Relaxed structures: Sc2Hf2O7

In Sc2Hf2O7, every Sc atom was replaced by Y or In. Each began in the structure of Sc2Hf2O7, and the atoms and the lattice relaxed within its symmetry.

Sc2Hf2O7 (C2/m), relaxed in BLYP (SIESTA):
{"group": "C2/m", "cell": {"a": 6.75, "b": 9.159, "c": 5.546, "beta": 101.21}, "sites": [["Hf", "4i", 0.2445, 0.5, 0.607], ["O", "2c", 0, 0, 0.5], ["O", "4i", 0.0567, 0.5, 0.2614], ["O", "8j", 0.2248, 0.181, 0.1915], ["Sc", "4g", 0, 0.3112, 0]]}

Y2Hf2O7 (C2/m), relaxed in HSE06 (VASP):
{"group": "C2/m", "cell": {"a": 6.83, "b": 9.511, "c": 5.529, "beta": 100.13}, "sites": [["Hf", "4i", 0.2437, 0.5, 0.6036], ["O", "2c", 0, 0, 0.5], ["O", "4i", 0.0584, 0.5, 0.2733], ["O", "8j", 0.2303, 0.1712, 0.1978], ["Y", "4g", 0, 0.3096, 0]]}

Y2Hf2O7 (C2/m), relaxed in r2SCAN (VASP):
{"group": "C2/m", "cell": {"a": 6.865, "b": 9.473, "c": 5.527, "beta": 99.91}, "sites": [["Hf", "4i", 0.2431, 0.5, 0.6006], ["O", "2c", 0, 0, 0.5], ["O", "4i", 0.0585, 0.5, 0.2721], ["O", "8j", 0.2316, 0.1723, 0.2009], ["Y", "4g", 0, 0.3087, 0]]}

Y2Hf2O7 (C2/m), relaxed in BLYP (SIESTA):
{"group": "C2/m", "cell": {"a": 6.962, "b": 9.731, "c": 5.636, "beta": 100.68}, "sites": [["Hf", "4i", 0.2462, 0.5, 0.605], ["O", "2c", 0, 0, 0.5], ["O", "4i", 0.0598, 0.5, 0.2735], ["O", "8j", 0.2288, 0.1702, 0.1959], ["Y", "4g", 0, 0.3103, 0]]}

In2Hf2O7 (C2/m), relaxed in BLYP (SIESTA):
{"group": "C2/m", "cell": {"a": 6.901, "b": 9.385, "c": 5.598, "beta": 100.56}, "sites": [["Hf", "4i", 0.2461, 0.5, 0.6008], ["In", "4g", 0, 0.3093, 0], ["O", "2c", 0, 0, 0.5], ["O", "4i", 0.0582, 0.5, 0.2677], ["O", "8j", 0.2319, 0.1782, 0.2025]]}

In2Hf2O7 (C2/m), held on the lattice of Sc2Hf2O7, relaxed in HSE06 (VASP):
{"group": "C2/m", "cell": {"a": 6.616, "b": 9.006, "c": 5.442, "beta": 100.49}, "sites": [["Hf", "4i", 0.2422, 0.5, 0.6008], ["In", "4g", 0, 0.3091, 0], ["O", "2c", 0, 0, 0.5], ["O", "4i", 0.0593, 0.5, 0.2628], ["O", "8j", 0.2346, 0.1832, 0.2059]]}

In2Hf2O7 (C2/m), held on the lattice of Sc2Hf2O7, relaxed in PBEsol (VASP):
{"group": "C2/m", "cell": {"a": 6.63, "b": 8.899, "c": 5.423, "beta": 100.19}, "sites": [["Hf", "4i", 0.2402, 0.5, 0.5964], ["In", "4g", 0, 0.3068, 0], ["O", "2c", 0, 0, 0.5], ["O", "4i", 0.0583, 0.5, 0.2607], ["O", "8j", 0.2388, 0.1873, 0.2126]]}

In2Hf2O7 (C2/m), held on the lattice of Sc2Hf2O7, relaxed in r2SCAN (VASP):
{"group": "C2/m", "cell": {"a": 6.643, "b": 8.962, "c": 5.438, "beta": 100.28}, "sites": [["Hf", "4i", 0.2413, 0.5, 0.5977], ["In", "4g", 0, 0.3078, 0], ["O", "2c", 0, 0, 0.5], ["O", "4i", 0.0589, 0.5, 0.2616], ["O", "8j", 0.2367, 0.1852, 0.2099]]}

In2Hf2O7 (C2/m), held on the lattice of Sc2Hf2O7, relaxed in BLYP (SIESTA):
{"group": "C2/m", "cell": {"a": 6.75, "b": 9.159, "c": 5.545, "beta": 101.21}, "sites": [["Hf", "4i", 0.244, 0.5, 0.599], ["In", "4g", 0, 0.3082, 0], ["O", "2c", 0, 0, 0.5], ["O", "4i", 0.0585, 0.5, 0.2637], ["O", "8j", 0.2375, 0.1844, 0.2113]]}
